Relaxed structures: ScInGaN3

A uniaxial stress strained ScInGaN3 along [1-100]. Positive strain is tensile. Indices refer to the conventional cell of the ordered crystal (P3m1). The atoms and the rest of the lattice relaxed, so that the only stress is the imposed one.

ScInGaN3 (P3m1), +0.75% uniaxial strain along [1-100], relaxed in PBE (VASP):
{"group": "Cm", "cell": {"a": 5.982, "b": 3.418, "c": 8.344, "beta": 90.28}, "sites": [["Ga", "2a", 0.1663, 0.5, 0.6678], ["In", "2a", 0.3338, 0, 0.3381], ["N", "2a", 0.1662, 0.5, 0.434], ["N", "2a", 0.3332, 0, 0.0752], ["N", "2a", 0.4998, 0.5, 0.7401], ["Sc", "2a", 0.0006, 0, 0.9948]]}

ScInGaN3 (P3m1), +1.5% uniaxial strain along [1-100], relaxed in PBE (VASP):
{"group": "Cm", "cell": {"a": 6.027, "b": 3.408, "c": 8.331, "beta": 90.55}, "sites": [["Ga", "2a", 0.166, 0.5, 0.6679], ["In", "2a", 0.3343, 0, 0.3383], ["N", "2a", 0.1657, 0.5, 0.4338], ["N", "2a", 0.3331, 0, 0.075], ["N", "2a", 0.4996, 0.5, 0.74], ["Sc", "2a", 0.0013, 0, 0.995]]}

ScInGaN3 (P3m1), +2.25% uniaxial strain along [1-100], relaxed in PBE (VASP):
{"group": "Cm", "cell": {"a": 6.071, "b": 3.398, "c": 8.319, "beta": 90.8}, "sites": [["Ga", "2a", 0.1655, 0.5, 0.668], ["In", "2a", 0.3348, 0, 0.3385], ["N", "2a", 0.1653, 0.5, 0.4335], ["N", "2a", 0.3331, 0, 0.0747], ["N", "2a", 0.4995, 0.5, 0.74], ["Sc", "2a", 0.0019, 0, 0.9953]]}

ScInGaN3 (P3m1), +2.25% uniaxial strain along [1-100], other dimensions held, relaxed in PBE (VASP):
{"group": "Cm", "cell": {"a": 6.071, "b": 3.428, "c": 8.355, "beta": 90.0}, "sites": [["Ga", "2a", 0.165, 0.5, 0.3323], ["In", "2a", 0.3357, 0, 0.6615], ["N", "2a", 0.1661, 0.5, 0.5666], ["N", "2a", 0.333, 0, 0.9253], ["N", "2a", 0.4985, 0.5, 0.2598], ["Sc", "2a", 0.0017, 0, 0.0046]]}
